Relaxed structures: Ti4Co7Ge6

In Ti4Co7Ge6, one Ti atom in 8 was replaced by Mn, Hf or Ta. All runs used one cell of 34 atoms, in which the atoms and the lattice relaxed.

Mn substituting for Ti in Ti4Co7Ge6 (Im-3m), 1 in 8, spin-polarized, relaxed in PBEsol:
{"group": "R-3m", "cell": {"a": 10.653, "c": 13.139}, "sites": [["Co", "6c", 0, 0, 0.2538], ["Co", "18f", 0, 0.2508, 0], ["Co", "18g", 0, 0.2514, 0.5], ["Ge", "18h", 0.1021, 0.2041, 0.1443], ["Ge", "18h", 0.1044, 0.2088, 0.6448], ["Mn", "3a", 0, 0, 0], ["Ti", "3b", 0, 0, 0.5], ["Ti", "9d", 0, 0.5, 0.5], ["Ti", "9e", 0, 0.5, 0]]}

Hf substituting for Ti in Ti4Co7Ge6 (Im-3m), 1 in 8, relaxed in PBEsol:
{"group": "R-3m", "cell": {"a": 10.742, "c": 13.099}, "sites": [["Co", "6c", 0, 0, 0.2524], ["Co", "18f", 0, 0.2482, 0], ["Co", "18g", 0, 0.2532, 0.5], ["Ge", "18h", 0.1035, 0.2071, 0.1465], ["Ge", "18h", 0.1064, 0.2127, 0.6469], ["Hf", "3b", 0, 0, 0.5], ["Ti", "3a", 0, 0, 0], ["Ti", "9d", 0, 0.5, 0.5], ["Ti", "9e", 0, 0.5, 0]]}

Ta substituting for Ti in Ti4Co7Ge6 (Im-3m), 1 in 8, relaxed in PBEsol:
{"group": "R-3m", "cell": {"a": 10.711, "c": 13.098}, "sites": [["Co", "6c", 0, 0, 0.2517], ["Co", "18f", 0, 0.2492, 0], ["Co", "18g", 0, 0.2498, 0.5], ["Ge", "18h", 0.1041, 0.2081, 0.1462], ["Ge", "18h", 0.1052, 0.2105, 0.6469], ["Ta", "3b", 0, 0, 0.5], ["Ti", "3a", 0, 0, 0], ["Ti", "9d", 0, 0.5, 0.5], ["Ti", "9e", 0, 0.5, 0]]}

Ta substituting for Ti in Ti4Co7Ge6 (Im-3m), 1 in 8, relaxed in HSE06:
{"group": "R-3m", "cell": {"a": 10.7, "c": 13.092}, "sites": [["Co", "6c", 0, 0, 0.2513], ["Co", "18f", 0, 0.2489, 0], ["Co", "18g", 0, 0.2524, 0.5], ["Ge", "18h", 0.1042, 0.2084, 0.1456], ["Ge", "18h", 0.1055, 0.211, 0.6452], ["Ta", "3b", 0, 0, 0.5], ["Ti", "3a", 0, 0, 0], ["Ti", "9d", 0, 0.5, 0.5], ["Ti", "9e", 0, 0.5, 0]]}
